Relaxed structures: GaAlAsSb

Hydrostatic pressure was applied to GaAlAsSb. The atoms and the lattice relaxed at each pressure.

GaAlAsSb (P3m1), at 1 GPa, relaxed in PBEsol (VASP):
{"group": "P3m1", "cell": {"a": 4.14, "c": 27.305}, "sites": [["Al", "1a", 0, 0, 0.7458], ["Al", "1a", 0, 0, 0.9974], ["Al", "1b", "1/3", "2/3", 0.6279], ["Al", "1b", "1/3", "2/3", 0.8633], ["As", "1a", 0, 0, 0.6006], ["As", "1a", 0, 0, 0.8361], ["As", "1b", "1/3", "2/3", 0.2198], ["As", "1b", "1/3", "2/3", 0.7182], ["Ga", "1a", 0, 0, 0.247], ["Ga", "1a", 0, 0, 0.5108], ["Ga", "1b", "1/3", "2/3", 0.1301], ["Ga", "1b", "1/3", "2/3", 0.3792], ["Sb", "1a", 0, 0, 0.0944], ["Sb", "1a", 0, 0, 0.3438], ["Sb", "1b", "1/3", "2/3", 0.4752], ["Sb", "1b", "1/3", "2/3", 0.9605]]}

GaAlAsSb (P3m1), at 2 GPa, relaxed in PBEsol (VASP):
{"group": "P3m1", "cell": {"a": 4.119, "c": 27.176}, "sites": [["Al", "1a", 0, 0, 0.7457], ["Al", "1a", 0, 0, 0.9974], ["Al", "1b", "1/3", "2/3", 0.6279], ["Al", "1b", "1/3", "2/3", 0.8632], ["As", "1a", 0, 0, 0.6006], ["As", "1a", 0, 0, 0.836], ["As", "1b", "1/3", "2/3", 0.2199], ["As", "1b", "1/3", "2/3", 0.7182], ["Ga", "1a", 0, 0, 0.2469], ["Ga", "1a", 0, 0, 0.5108], ["Ga", "1b", "1/3", "2/3", 0.1302], ["Ga", "1b", "1/3", "2/3", 0.3792], ["Sb", "1a", 0, 0, 0.0944], ["Sb", "1a", 0, 0, 0.3437], ["Sb", "1b", "1/3", "2/3", 0.4751], ["Sb", "1b", "1/3", "2/3", 0.9604]]}

GaAlAsSb (P3m1), at 4 GPa, relaxed in PBEsol (VASP):
{"group": "P3m1", "cell": {"a": 4.08, "c": 26.943}, "sites": [["Al", "1a", 0, 0, 0.7457], ["Al", "1a", 0, 0, 0.9975], ["Al", "1b", "1/3", "2/3", 0.6279], ["Al", "1b", "1/3", "2/3", 0.863], ["As", "1a", 0, 0, 0.6008], ["As", "1a", 0, 0, 0.836], ["As", "1b", "1/3", "2/3", 0.2201], ["As", "1b", "1/3", "2/3", 0.7182], ["Ga", "1a", 0, 0, 0.2469], ["Ga", "1a", 0, 0, 0.511], ["Ga", "1b", "1/3", "2/3", 0.1304], ["Ga", "1b", "1/3", "2/3", 0.3793], ["Sb", "1a", 0, 0, 0.0943], ["Sb", "1a", 0, 0, 0.3436], ["Sb", "1b", "1/3", "2/3", 0.4751], ["Sb", "1b", "1/3", "2/3", 0.9601]]}
